Relaxed structures from a DFT study of Zn on W's site in WSe2 (P63/mmc)

They can include metastable forms and reference structures, such as a clean host or a free molecule. Learned potentials proposed many of the starting structures, and made any amorphous part.

A periodic cell (Se36W17Zn, charge -2), relaxed in r2SCAN+rVV10:
54
Lattice="9.9001 0 0 4.95 8.5737 0 0 0 13.1509" pbc="T T T"
Se 1.715 0.889 1.635
Se 4.939 0.946 1.618
Se 8.183 0.903 1.647
Se 3.305 3.832 1.63
Se 6.616 3.824 1.631
Se 9.885 3.865 1.65
Se 8.297 6.672 1.552
Se 11.525 6.659 1.565
Se 4.963 6.725 1.652
W 3.346 1.931 3.28
W 6.521 1.914 3.285
Zn 9.915 1.906 3.298
W 4.961 4.791 3.283
W 11.574 4.841 3.283
W 8.229 4.873 3.283
W 6.736 7.543 3.283
W 13.093 7.539 3.283
W 9.896 7.579 3.282
Se 1.718 0.885 4.929
Se 4.935 0.945 4.946
Se 8.173 0.897 4.929
Se 3.303 3.83 4.935
Se 6.616 3.824 4.934
Se 9.889 3.874 4.926
Se 4.963 6.726 4.915
Se 8.297 6.673 5.012
Se 11.524 6.657 5
Se 3.297 1.905 8.194
Se 6.6 1.902 8.193
Se 9.898 1.904 8.195
Se 4.948 4.764 8.197
Se 8.25 4.761 8.193
Se 11.546 4.759 8.191
Se 6.597 7.622 8.195
Se 9.899 7.624 8.202
Se 13.197 7.623 8.193
W 1.657 0.956 9.86
W 4.954 0.965 9.861
W 8.252 0.956 9.86
W 3.3 3.813 9.86
W 6.606 3.812 9.859
W 9.904 3.817 9.859
W 4.954 6.676 9.86
W 8.25 6.67 9.86
W 11.56 6.668 9.86
Se 3.295 1.904 11.529
Se 6.601 1.902 11.528
Se 9.898 1.904 11.524
Se 4.949 4.761 11.522
Se 8.249 4.759 11.526
Se 11.547 4.76 11.527
Se 6.599 7.623 11.527
Se 9.901 7.619 11.519
Se 13.197 7.623 11.528

A periodic cell (Se36W17Zn, charge -2, atomic moments summing to 1.7 μB), relaxed in r2SCAN+rVV10:
54
Lattice="9.9001 0 0 4.95 8.5737 0 0 0 13.1509" pbc="T T T"
Se 1.714 0.899 1.632
Se 4.965 0.931 1.561
Se 6.614 3.81 1.642
Se 9.888 3.906 1.629
Se 4.954 6.676 1.641
Se 8.279 6.691 1.571
Se 11.538 6.701 1.567
Se 8.222 0.936 1.658
Se 3.262 3.789 1.661
W 3.402 1.835 3.285
W 6.5 1.876 3.283
Zn 9.954 1.955 3.292
W 4.941 4.755 3.284
W 8.221 4.873 3.284
W 11.54 4.886 3.283
W 6.672 7.538 3.283
W 13.133 7.546 3.286
W 9.907 7.63 3.284
Se 1.716 0.898 4.934
Se 8.219 0.932 4.916
Se 3.261 3.791 4.906
Se 6.615 3.81 4.923
Se 9.887 3.908 4.942
Se 4.955 6.675 4.93
Se 4.967 0.93 5.007
Se 8.279 6.691 4.996
Se 11.537 6.698 5.001
Se 3.296 1.902 8.193
Se 6.6 1.901 8.193
Se 9.898 1.904 8.194
Se 4.946 4.761 8.197
Se 8.248 4.76 8.194
Se 11.546 4.759 8.192
Se 6.595 7.621 8.194
Se 9.898 7.622 8.201
Se 13.198 7.624 8.191
W 1.655 0.955 9.859
W 4.954 0.962 9.861
W 8.253 0.956 9.859
W 3.301 3.812 9.859
W 6.604 3.811 9.859
W 9.903 3.817 9.86
W 4.952 6.674 9.86
W 8.249 6.67 9.859
W 11.559 6.67 9.858
Se 3.294 1.902 11.528
Se 6.602 1.901 11.529
Se 9.898 1.903 11.524
Se 4.947 4.76 11.522
Se 8.248 4.759 11.524
Se 11.547 4.76 11.525
Se 6.597 7.621 11.526
Se 9.9 7.618 11.518
Se 13.197 7.623 11.527

A periodic cell (Se36W17Zn), relaxed in r2SCAN+rVV10:
54
Lattice="9.9001 0 0 4.95 8.5737 0 0 0 13.1509" pbc="T T T"
Se 8.284 6.692 1.531
Se 1.739 0.852 1.616
Se 4.972 0.937 1.586
Se 6.611 3.804 1.632
Se 9.861 3.949 1.622
Se 4.948 6.669 1.624
Se 11.543 6.704 1.583
Se 8.256 0.948 1.657
Se 3.24 3.78 1.663
W 3.367 1.818 3.282
W 6.539 1.89 3.284
Zn 10.006 1.983 3.298
W 4.94 4.755 3.283
W 8.171 4.913 3.287
W 11.511 4.877 3.283
W 6.678 7.478 3.28
W 9.898 7.624 3.282
W 13.164 7.563 3.283
Se 1.738 0.852 4.944
Se 8.247 0.945 4.919
Se 3.239 3.779 4.902
Se 6.608 3.806 4.935
Se 4.949 6.669 4.938
Se 4.971 0.935 4.979
Se 9.861 3.959 4.957
Se 8.282 6.697 5.035
Se 11.543 6.704 4.982
Se 3.296 1.902 8.198
Se 6.598 1.902 8.198
Se 9.898 1.903 8.198
Se 4.943 4.759 8.201
Se 8.245 4.76 8.199
Se 11.546 4.76 8.197
Se 6.595 7.619 8.202
Se 9.898 7.622 8.205
Se 13.197 7.621 8.198
W 1.654 0.956 9.861
W 4.953 0.961 9.861
W 8.255 0.957 9.86
W 3.3 3.812 9.86
W 6.602 3.812 9.86
W 9.903 3.815 9.859
W 4.951 6.671 9.86
W 8.25 6.67 9.86
W 11.558 6.67 9.859
Se 3.295 1.902 11.524
Se 6.599 1.901 11.523
Se 9.897 1.904 11.522
Se 4.944 4.758 11.52
Se 8.246 4.758 11.519
Se 11.546 4.76 11.522
Se 6.595 7.618 11.521
Se 9.9 7.618 11.515
Se 13.197 7.62 11.522

A periodic cell (Se36W17Zn, atomic moments summing to 1.6 μB), relaxed in r2SCAN+rVV10:
54
Lattice="9.9001 0 0 4.95 8.5737 0 0 0 13.1509" pbc="T T T"
Se 8.289 6.695 1.534
Se 1.724 0.862 1.638
Se 4.95 0.929 1.573
Se 3.277 3.804 1.649
Se 6.621 3.807 1.634
Se 9.86 3.927 1.634
Se 4.957 6.678 1.625
Se 11.518 6.681 1.57
Se 8.24 0.934 1.713
W 3.375 1.869 3.281
W 6.497 1.898 3.29
Zn 10.028 2.001 3.291
W 4.96 4.769 3.284
W 8.191 4.918 3.286
W 11.551 4.858 3.286
W 6.697 7.485 3.282
W 13.142 7.524 3.28
W 9.887 7.617 3.284
Se 1.718 0.86 4.926
Se 8.231 0.938 4.86
Se 3.278 3.802 4.918
Se 6.619 3.811 4.94
Se 9.864 3.934 4.941
Se 4.955 6.681 4.938
Se 4.938 0.926 4.996
Se 8.288 6.696 5.034
Se 11.524 6.687 4.997
Se 3.295 1.903 8.198
Se 6.598 1.902 8.198
Se 9.897 1.903 8.197
Se 4.944 4.76 8.199
Se 8.245 4.759 8.199
Se 11.546 4.759 8.196
Se 6.594 7.618 8.2
Se 9.897 7.621 8.204
Se 13.197 7.62 8.198
W 1.652 0.956 9.86
W 4.952 0.96 9.86
W 8.255 0.957 9.859
W 3.301 3.812 9.86
W 6.602 3.813 9.859
W 9.903 3.813 9.859
W 4.952 6.67 9.86
W 8.25 6.67 9.859
W 11.556 6.669 9.859
Se 3.295 1.902 11.522
Se 6.598 1.901 11.521
Se 9.897 1.903 11.521
Se 4.945 4.758 11.52
Se 8.245 4.758 11.519
Se 11.546 4.759 11.521
Se 6.595 7.618 11.519
Se 9.899 7.618 11.515
Se 13.196 7.619 11.521

A periodic cell (Se36W17Zn, charge +2), relaxed in r2SCAN+rVV10:
54
Lattice="9.9001 0 0 4.95 8.5737 0 0 0 13.1509" pbc="T T T"
Se 8.288 6.707 1.54
Se 1.769 0.85 1.592
Se 5.022 0.947 1.599
Se 9.846 3.944 1.617
Se 4.967 6.658 1.619
Se 11.539 6.68 1.588
Se 8.327 0.945 1.711
Se 3.253 3.787 1.659
Se 6.618 3.789 1.655
W 3.36 1.823 3.263
W 6.548 1.899 3.347
Zn 10.11 2.039 3.274
W 4.949 4.757 3.291
W 8.186 4.914 3.287
W 11.512 4.864 3.302
W 6.691 7.485 3.29
W 9.916 7.636 3.289
W 13.176 7.565 3.257
Se 1.701 0.843 4.938
Se 8.258 0.995 4.912
Se 3.246 3.78 4.91
Se 4.944 6.676 4.936
Se 4.927 0.941 4.993
Se 6.61 3.83 4.964
Se 9.871 3.962 4.974
Se 8.295 6.689 5.035
Se 11.566 6.725 4.985
Se 3.31 1.91 8.203
Se 6.613 1.902 8.197
Se 9.906 1.907 8.201
Se 4.952 4.767 8.203
Se 8.257 4.766 8.204
Se 11.559 4.769 8.2
Se 6.604 7.622 8.206
Se 9.909 7.627 8.208
Se 13.211 7.628 8.202
W 1.663 0.967 9.862
W 4.97 0.965 9.859
W 8.261 0.959 9.86
W 3.309 3.816 9.86
W 6.612 3.818 9.854
W 9.918 3.819 9.857
W 4.962 6.678 9.865
W 8.259 6.674 9.859
W 11.569 6.682 9.86
Se 3.31 1.908 11.52
Se 6.612 1.911 11.517
Se 9.905 1.911 11.519
Se 4.955 4.763 11.517
Se 8.254 4.766 11.513
Se 11.559 4.769 11.516
Se 6.607 7.624 11.514
Se 9.909 7.626 11.512
Se 13.205 7.631 11.524

A periodic cell (Se36W17Zn, charge -1, atomic moments summing to 0.8 μB), relaxed in r2SCAN+rVV10:
54
Lattice="9.9001 0 0 4.95 8.5737 0 0 0 13.1509" pbc="T T T"
Se 8.291 6.702 1.546
Se 1.725 0.886 1.63
Se 8.205 0.934 1.646
Se 4.948 0.951 1.595
Se 6.626 3.82 1.643
Se 9.873 3.929 1.634
Se 4.958 6.701 1.635
Se 11.532 6.694 1.585
Se 3.279 3.817 1.659
W 3.369 1.882 3.291
W 6.52 1.897 3.285
Zn 9.987 1.977 3.286
W 4.959 4.785 3.289
W 8.211 4.918 3.29
W 11.549 4.869 3.291
W 6.698 7.522 3.282
W 9.892 7.628 3.287
W 13.14 7.562 3.282
Se 1.723 0.889 4.938
Se 8.221 0.94 4.907
Se 3.28 3.817 4.924
Se 6.626 3.818 4.932
Se 9.875 3.931 4.946
Se 4.958 6.708 4.932
Se 4.955 0.95 4.981
Se 8.284 6.71 5.028
Se 11.538 6.701 4.988
Se 3.295 1.903 8.195
Se 6.599 1.901 8.194
Se 9.898 1.904 8.196
Se 4.946 4.761 8.197
Se 8.247 4.76 8.196
Se 11.546 4.76 8.194
Se 6.595 7.621 8.197
Se 9.898 7.623 8.202
Se 13.197 7.623 8.194
W 1.654 0.956 9.86
W 4.953 0.962 9.86
W 8.253 0.956 9.859
W 3.301 3.812 9.858
W 6.604 3.812 9.858
W 9.904 3.816 9.858
W 4.952 6.673 9.859
W 8.25 6.67 9.859
W 11.559 6.669 9.858
Se 3.295 1.903 11.524
Se 6.6 1.901 11.524
Se 9.897 1.904 11.523
Se 4.946 4.759 11.519
Se 8.247 4.759 11.52
Se 11.547 4.76 11.522
Se 6.596 7.62 11.522
Se 9.9 7.618 11.516
Se 13.197 7.621 11.523

A periodic cell (Se36W17Zn, charge -1, atomic moments summing to 2.6 μB), relaxed in r2SCAN+rVV10:
54
Lattice="9.9001 0 0 4.95 8.5737 0 0 0 13.1509" pbc="T T T"
Se 1.715 0.9 1.591
Se 4.981 0.946 1.599
Se 8.242 0.929 1.623
Se 3.272 3.8 1.645
Se 6.613 3.8 1.648
Se 9.878 3.881 1.615
Se 4.952 6.673 1.633
Se 8.268 6.681 1.593
Se 11.543 6.681 1.597
W 3.35 1.847 3.27
W 6.548 1.871 3.302
Zn 9.964 1.955 3.288
W 4.942 4.757 3.284
W 8.251 4.838 3.289
W 11.524 4.839 3.292
W 6.66 7.583 3.28
W 9.908 7.629 3.284
W 13.147 7.59 3.273
Se 1.685 0.902 4.949
Se 3.273 3.792 4.918
Se 6.607 3.812 4.937
Se 4.947 6.681 4.924
Se 4.947 0.945 4.971
Se 8.219 0.948 4.957
Se 9.888 3.9 4.974
Se 8.265 6.685 4.975
Se 11.555 6.699 4.971
Se 3.297 1.903 8.196
Se 6.6 1.902 8.193
Se 9.899 1.904 8.194
Se 4.946 4.761 8.197
Se 8.248 4.761 8.195
Se 11.548 4.761 8.195
Se 6.595 7.62 8.196
Se 9.898 7.62 8.201
Se 13.2 7.622 8.195
W 1.653 0.955 9.86
W 4.953 0.96 9.86
W 8.253 0.956 9.859
W 3.3 3.812 9.86
W 6.602 3.811 9.858
W 9.902 3.814 9.859
W 4.951 6.671 9.861
W 8.248 6.669 9.86
W 11.557 6.67 9.859
Se 3.297 1.903 11.526
Se 6.602 1.903 11.524
Se 9.898 1.904 11.525
Se 4.947 4.759 11.523
Se 8.247 4.76 11.522
Se 11.547 4.761 11.523
Se 6.597 7.62 11.524
Se 9.898 7.619 11.518
Se 13.198 7.622 11.526

A periodic cell (Se36W17Zn, charge +1, atomic moments summing to 0.7 μB), relaxed in r2SCAN+rVV10:
54
Lattice="9.9001 0 0 4.95 8.5737 0 0 0 13.1509" pbc="T T T"
Se 8.274 6.695 1.517
Se 1.714 0.843 1.632
Se 4.944 0.924 1.552
Se 8.237 0.927 1.64
Se 6.598 3.811 1.608
Se 9.833 3.932 1.634
Se 4.953 6.651 1.594
Se 11.505 6.672 1.552
Se 3.222 3.774 1.661
W 13.157 7.535 3.232
W 3.37 1.818 3.281
W 6.509 1.902 3.251
Zn 10.097 2.046 3.305
W 4.932 4.751 3.268
W 8.153 4.918 3.276
W 11.507 4.881 3.294
W 6.671 7.459 3.276
W 9.894 7.625 3.271
Se 8.309 0.99 4.784
Se 1.748 0.826 4.945
Se 3.239 3.779 4.903
Se 6.597 3.8 4.924
Se 4.93 6.668 4.92
Se 4.976 0.928 4.98
Se 9.85 3.989 4.966
Se 8.285 6.694 5.035
Se 11.548 6.732 4.978
Se 3.296 1.902 8.199
Se 6.598 1.9 8.198
Se 9.894 1.901 8.198
Se 4.941 4.759 8.2
Se 8.242 4.758 8.2
Se 11.546 4.761 8.198
Se 6.592 7.616 8.202
Se 9.898 7.621 8.206
Se 13.196 7.62 8.2
W 1.651 0.957 9.859
W 4.954 0.96 9.859
W 8.252 0.955 9.86
W 3.299 3.812 9.859
W 6.6 3.812 9.858
W 9.903 3.813 9.857
W 4.949 6.67 9.861
W 8.249 6.67 9.858
W 11.557 6.671 9.861
Se 3.295 1.902 11.52
Se 6.598 1.901 11.519
Se 9.895 1.902 11.518
Se 4.941 4.756 11.518
Se 8.244 4.758 11.515
Se 11.545 4.758 11.518
Se 6.593 7.616 11.517
Se 9.898 7.618 11.512
Se 13.195 7.621 11.522

A periodic cell (Se36W17Zn, charge -4), relaxed in r2SCAN+rVV10:
54
Lattice="9.9001 0 0 4.95 8.5737 0 0 0 13.1509" pbc="T T T"
Se 4.949 0.922 1.557
Se 9.867 3.904 1.633
Se 8.258 6.687 1.596
Se 11.526 6.7 1.569
Se 1.684 0.894 1.655
Se 8.21 0.932 1.682
Se 3.245 3.779 1.672
Se 6.591 3.804 1.651
Se 4.94 6.658 1.66
W 3.393 1.819 3.299
W 6.461 1.866 3.296
Zn 9.953 1.951 3.291
W 4.923 4.744 3.298
W 8.219 4.86 3.289
W 11.518 4.885 3.292
W 6.654 7.541 3.307
W 13.113 7.519 3.305
W 9.894 7.626 3.297
Se 1.693 0.888 4.945
Se 8.209 0.921 4.921
Se 3.24 3.781 4.921
Se 6.598 3.805 4.931
Se 9.869 3.876 4.936
Se 4.952 0.922 5.038
Se 4.94 6.65 4.953
Se 8.263 6.679 5
Se 11.52 6.689 5.027
Se 3.295 1.903 8.187
Se 6.605 1.897 8.188
Se 9.9 1.908 8.203
Se 4.949 4.761 8.193
Se 8.245 4.761 8.19
Se 11.548 4.759 8.189
Se 6.596 7.614 8.189
Se 9.901 7.621 8.204
Se 13.196 7.624 8.184
W 1.664 0.946 9.861
W 4.952 0.971 9.864
W 8.248 0.952 9.864
W 3.299 3.809 9.864
W 6.605 3.804 9.863
W 9.901 3.831 9.867
W 4.948 6.677 9.864
W 8.244 6.666 9.864
W 11.565 6.663 9.864
Se 3.294 1.903 11.54
Se 6.603 1.899 11.544
Se 9.902 1.905 11.525
Se 4.949 4.763 11.534
Se 8.24 4.762 11.538
Se 11.55 4.761 11.539
Se 6.597 7.62 11.538
Se 9.9 7.622 11.525
Se 13.196 7.628 11.54

A periodic cell (Se36W17Zn, charge -3, atomic moments summing to 0.8 μB), relaxed in r2SCAN+rVV10:
54
Lattice="9.9001 0 0 4.95 8.5737 0 0 0 13.1509" pbc="T T T"
Se 1.721 0.909 1.64
Se 4.963 0.949 1.592
Se 6.599 3.841 1.631
Se 9.884 3.889 1.641
Se 8.291 6.686 1.574
Se 11.533 6.693 1.557
Se 8.21 0.941 1.658
Se 3.278 3.823 1.652
Se 4.962 6.719 1.658
W 3.385 1.892 3.29
W 6.511 1.927 3.284
Zn 9.979 1.956 3.294
W 4.944 4.788 3.288
W 8.215 4.869 3.285
W 11.549 4.888 3.288
W 6.716 7.562 3.292
W 9.912 7.609 3.288
W 13.098 7.552 3.288
Se 1.732 0.902 4.946
Se 8.221 0.94 4.904
Se 3.277 3.824 4.926
Se 6.602 3.84 4.938
Se 9.885 3.887 4.935
Se 4.96 6.716 4.923
Se 4.97 0.949 4.983
Se 8.292 6.683 5.003
Se 11.534 6.693 5.018
Se 3.296 1.903 8.187
Se 6.602 1.899 8.186
Se 9.898 1.905 8.192
Se 4.947 4.763 8.191
Se 8.247 4.76 8.188
Se 11.545 4.76 8.185
Se 6.596 7.62 8.188
Se 9.899 7.623 8.197
Se 13.196 7.625 8.184
W 1.658 0.953 9.856
W 4.954 0.966 9.859
W 8.251 0.955 9.857
W 3.298 3.812 9.857
W 6.604 3.809 9.856
W 9.902 3.821 9.859
W 4.951 6.676 9.857
W 8.247 6.668 9.857
W 11.56 6.667 9.857
Se 3.294 1.903 11.529
Se 6.603 1.9 11.531
Se 9.899 1.903 11.522
Se 4.947 4.761 11.523
Se 8.245 4.759 11.527
Se 11.546 4.76 11.528
Se 6.598 7.622 11.527
Se 9.899 7.619 11.518
Se 13.197 7.625 11.528

A periodic cell (Se36W17Zn, charge +1, atomic moments summing to 0.7 μB), relaxed in r2SCAN+rVV10:
54
Lattice="9.9001 0 0 4.95 8.5737 0 0 0 13.1509" pbc="T T T"
Se 4.998 0.955 1.514
Se 8.317 6.72 1.495
Se 11.554 6.737 1.522
Se 1.77 0.899 1.595
Se 3.271 3.821 1.624
Se 6.641 3.845 1.608
Se 9.896 3.953 1.619
Se 4.977 6.716 1.598
Se 8.279 0.992 1.679
W 3.442 1.862 3.243
W 6.727 7.521 3.244
W 6.511 1.923 3.26
Zn 10.026 1.941 3.321
W 4.968 4.796 3.251
W 11.559 4.937 3.25
W 8.206 4.952 3.26
W 13.159 7.573 3.254
W 9.928 7.661 3.251
Se 1.767 0.909 4.898
Se 8.232 0.976 4.867
Se 3.269 3.815 4.871
Se 6.633 3.847 4.907
Se 9.893 3.982 4.919
Se 4.979 6.717 4.901
Se 4.979 0.956 4.986
Se 8.31 6.732 5.007
Se 11.551 6.733 4.981
Se 3.311 1.9 8.168
Se 6.614 1.899 8.167
Se 9.912 1.898 8.164
Se 4.958 4.756 8.167
Se 8.258 4.756 8.169
Se 11.563 4.756 8.167
Se 6.609 7.613 8.17
Se 9.913 7.617 8.175
Se 13.213 7.616 8.168
W 1.665 0.953 9.829
W 4.968 0.955 9.829
W 8.268 0.951 9.829
W 3.315 3.808 9.83
W 6.614 3.809 9.829
W 9.917 3.807 9.827
W 4.965 6.665 9.83
W 8.263 6.665 9.829
W 11.571 6.665 9.83
Se 3.311 1.899 11.491
Se 6.615 1.899 11.491
Se 9.912 1.899 11.492
Se 4.96 4.755 11.492
Se 8.261 4.754 11.488
Se 11.561 4.755 11.491
Se 6.61 7.613 11.489
Se 9.914 7.614 11.483
Se 13.212 7.616 11.492

A periodic cell (Se36W17Zn), relaxed in r2SCAN+rVV10:
54
Lattice="9.9001 0 0 4.95 8.5737 0 0 0 13.1509" pbc="T T T"
Se 8.274 6.686 1.508
Se 1.751 0.831 1.572
Se 4.984 0.929 1.58
Se 3.241 3.769 1.637
Se 6.601 3.782 1.626
Se 9.857 3.974 1.556
Se 4.934 6.659 1.622
Se 11.551 6.713 1.573
Se 8.27 0.95 1.671
Zn 10.051 2.019 3.156
W 11.5 4.867 3.247
W 3.358 1.801 3.257
W 6.537 1.876 3.295
W 4.933 4.741 3.271
W 8.167 4.909 3.259
W 6.676 7.463 3.263
W 9.89 7.612 3.268
W 13.158 7.554 3.294
Se 1.703 0.852 4.905
Se 8.227 0.92 4.933
Se 3.223 3.763 4.877
Se 6.603 3.797 4.925
Se 9.851 3.901 4.894
Se 4.945 6.651 4.931
Se 4.946 0.922 4.968
Se 8.273 6.677 5.019
Se 11.525 6.671 4.968
Se 3.299 1.901 8.166
Se 6.601 1.901 8.165
Se 9.902 1.902 8.166
Se 4.946 4.756 8.168
Se 8.25 4.757 8.168
Se 11.549 4.758 8.166
Se 6.598 7.618 8.17
Se 9.902 7.621 8.173
Se 13.201 7.619 8.165
W 1.655 0.953 9.831
W 4.955 0.958 9.83
W 8.256 0.954 9.829
W 3.302 3.809 9.83
W 6.603 3.809 9.829
W 9.905 3.811 9.831
W 4.952 6.667 9.829
W 8.252 6.668 9.829
W 11.559 6.667 9.829
Se 3.3 1.9 11.495
Se 6.603 1.9 11.493
Se 9.901 1.902 11.495
Se 4.948 4.756 11.492
Se 8.247 4.758 11.488
Se 11.551 4.76 11.493
Se 6.598 7.615 11.491
Se 9.903 7.617 11.487
Se 13.201 7.618 11.493

A periodic cell (Se36W17Zn), relaxed in r2SCAN+rVV10:
54
Lattice="9.9001 0 0 4.95 8.5737 0 0 0 13.1509" pbc="T T T"
Se 1.828 0.823 1.535
Se 9.905 3.999 1.535
Se 8.33 6.689 1.493
Se 5.066 0.939 1.582
Se 3.3 3.784 1.616
Se 6.652 3.782 1.633
Se 4.973 6.675 1.628
Se 11.619 6.743 1.579
Se 8.381 0.995 1.749
Zn 10.181 2.052 3.146
W 3.408 1.809 3.228
W 11.547 4.871 3.225
W 6.73 7.466 3.25
W 6.59 1.887 3.327
W 4.98 4.749 3.269
W 8.212 4.919 3.255
W 9.938 7.619 3.265
W 13.211 7.57 3.327
Se 1.728 0.862 4.871
Se 3.265 3.765 4.858
Se 6.645 3.816 4.934
Se 9.889 3.894 4.875
Se 5.002 6.654 4.936
Se 4.967 0.928 4.965
Se 8.221 0.902 5.003
Se 8.319 6.687 5.014
Se 11.559 6.658 4.967
Se 3.3 1.903 8.165
Se 6.602 1.903 8.164
Se 9.904 1.904 8.164
Se 4.947 4.758 8.166
Se 8.252 4.759 8.167
Se 11.551 4.759 8.165
Se 6.6 7.62 8.169
Se 9.904 7.622 8.171
Se 13.203 7.62 8.163
W 1.657 0.955 9.831
W 4.957 0.96 9.828
W 8.258 0.956 9.826
W 3.304 3.81 9.829
W 6.604 3.811 9.828
W 9.907 3.813 9.829
W 4.954 6.669 9.828
W 8.255 6.67 9.828
W 11.561 6.669 9.828
Se 3.303 1.902 11.494
Se 6.605 1.902 11.491
Se 9.901 1.903 11.494
Se 4.949 4.758 11.491
Se 8.249 4.759 11.487
Se 11.552 4.762 11.492
Se 6.599 7.616 11.489
Se 9.906 7.619 11.485
Se 13.203 7.621 11.491

A periodic cell (Se36W17Zn, charge -3, atomic moments summing to 0.8 μB), relaxed in r2SCAN+rVV10:
54
Lattice="9.9001 0 0 4.95 8.5737 0 0 0 13.1509" pbc="T T T"
Se 1.703 0.962 1.629
Se 4.944 1.022 1.578
Se 8.236 1.022 1.65
Se 3.294 3.883 1.647
Se 6.63 3.886 1.646
Se 9.874 3.985 1.624
Se 4.963 6.757 1.643
Se 8.283 6.775 1.563
Se 11.542 6.757 1.592
W 6.521 1.945 3.272
W 3.38 1.954 3.296
Zn 10.214 2.16 3.32
W 4.961 4.842 3.288
W 11.565 4.915 3.293
W 8.239 4.981 3.29
W 6.696 7.607 3.294
W 13.15 7.643 3.278
W 9.89 7.704 3.288
Se 8.278 1.04 4.862
Se 3.299 3.887 4.938
Se 6.633 3.878 4.919
Se 4.956 6.758 4.934
Se 1.731 0.95 4.983
Se 4.967 1.023 4.994
Se 9.877 4.003 4.98
Se 8.287 6.774 5.018
Se 11.553 6.769 4.98
Se 3.3 1.898 8.195
Se 6.607 1.895 8.192
Se 9.902 1.899 8.197
Se 4.952 4.757 8.198
Se 8.251 4.756 8.197
Se 11.551 4.755 8.194
Se 6.599 7.614 8.197
Se 9.903 7.617 8.205
Se 13.202 7.621 8.192
W 1.659 0.947 9.864
W 8.253 0.949 9.867
W 4.957 0.959 9.867
W 3.303 3.805 9.866
W 6.607 3.801 9.865
W 9.906 3.813 9.866
W 4.953 6.669 9.866
W 8.249 6.663 9.866
W 11.564 6.662 9.865
Se 3.299 1.898 11.537
Se 6.607 1.894 11.543
Se 9.903 1.899 11.534
Se 4.953 4.755 11.534
Se 8.249 4.755 11.534
Se 11.552 4.755 11.536
Se 6.601 7.616 11.535
Se 9.905 7.614 11.527
Se 13.202 7.62 11.539

A periodic cell (Se76W37Zn, charge -2, atomic moments summing to 1.7 μB), relaxed in r2SCAN+rVV10:
114
Lattice="-11.5501 -8.5737 0 -13.2001 5.7158 0 -6.6001 0 -13.1509" pbc="T T T"
Se -26.347 -1.941 -11.555
Se -16.505 -1.839 -11.559
Se -16.426 -7.671 -11.515
Se -24.735 -4.779 -11.526
Se -21.433 -4.783 -11.512
Se -14.904 -4.795 -11.489
Se -18.152 -4.657 -11.518
Se -23.086 -1.915 -11.527
Se -19.81 -1.854 -11.543
Se -13.229 -1.928 -11.527
Se -9.951 -1.94 -11.54
Se -24.778 0.931 -11.53
Se -11.595 0.924 -11.544
Se -8.314 0.909 -11.502
Se -21.473 0.965 -11.53
Se -18.165 0.978 -11.525
Se -14.856 0.953 -11.532
Se -19.815 3.824 -11.516
Se -16.471 3.786 -11.545
W -14.748 -6.751 -9.863
Zn -18.123 -6.638 -9.855
W -26.382 -3.826 -9.863
W -23.089 -3.822 -9.863
W -13.223 -3.831 -9.863
W -19.838 -3.714 -9.863
W -16.517 -3.674 -9.863
W -24.74 -0.976 -9.864
W -11.584 -0.972 -9.863
W -8.322 -1.021 -9.863
W -21.451 -0.93 -9.864
W -18.151 -0.925 -9.863
W -14.866 -0.942 -9.863
W -23.141 1.89 -9.864
W -19.824 1.918 -9.863
W -16.491 1.908 -9.863
W -13.212 1.887 -9.863
W -9.986 1.864 -9.863
W -18.104 4.676 -9.863
Se -16.424 -7.672 -8.21
Se -21.433 -4.783 -8.215
Se -14.904 -4.795 -8.237
Se -11.578 -4.785 -8.197
Se -18.152 -4.655 -8.204
Se -26.347 -1.941 -8.172
Se -23.086 -1.915 -8.2
Se -19.81 -1.853 -8.183
Se -13.229 -1.929 -8.2
Se -9.952 -1.941 -8.186
Se -16.506 -1.839 -8.167
Se -11.595 0.924 -8.183
Se -8.317 0.907 -8.22
Se -21.473 0.965 -8.197
Se -18.165 0.978 -8.202
Se -14.856 0.953 -8.194
Se -19.815 3.823 -8.21
Se -16.471 3.787 -8.181
Se -13.185 3.795 -8.2
Se -18.148 -6.668 -4.962
Se -14.847 -6.668 -4.955
Se -23.1 -3.808 -4.951
Se -19.801 -3.809 -4.957
Se -16.498 -3.811 -4.958
Se -13.199 -3.813 -4.952
Se -18.151 -0.952 -4.953
Se -14.848 -0.953 -4.951
Se -11.549 -0.953 -4.953
Se -8.249 -0.953 -4.958
Se -4.949 -0.952 -4.956
Se -19.801 1.905 -4.953
Se -16.5 1.907 -4.951
Se -13.2 1.908 -4.952
Se -9.899 1.907 -4.958
Se -11.549 -6.668 -4.946
Se -9.901 -3.812 -4.95
Se -21.452 -0.953 -4.95
Se -14.849 4.766 -4.95
W -13.2 -7.62 -3.283
W -21.451 -4.762 -3.288
W -18.149 -4.762 -3.294
W -14.849 -4.764 -3.287
W -11.55 -4.762 -3.282
W -8.25 -4.763 -3.286
W -23.099 -1.905 -3.281
W -19.801 -1.905 -3.287
W -16.499 -1.907 -3.289
W -13.199 -1.907 -3.287
W -9.898 -1.905 -3.288
W -6.599 -1.905 -3.289
W -18.15 0.953 -3.287
W -14.849 0.954 -3.287
W -11.549 0.954 -3.29
W -8.249 0.953 -3.295
W -4.948 0.954 -3.292
W -16.5 3.812 -3.287
W -13.199 3.812 -3.286
Se -14.851 -6.669 -1.619
Se -11.55 -6.668 -1.613
Se -23.099 -3.811 -1.617
Se -19.798 -3.812 -1.625
Se -16.501 -3.812 -1.624
Se -13.2 -3.811 -1.618
Se -9.899 -3.809 -1.618
Se -6.601 -3.81 -1.622
Se -21.449 -0.953 -1.617
Se -18.149 -0.953 -1.624
Se -14.85 -0.953 -1.624
Se -11.549 -0.951 -1.624
Se -4.95 -0.95 -1.623
Se -8.248 -0.95 -1.626
Se -16.5 1.906 -1.623
Se -13.198 1.906 -1.622
Se -9.898 1.905 -1.626
Se -6.599 1.906 -1.629
Se -14.85 4.765 -1.618
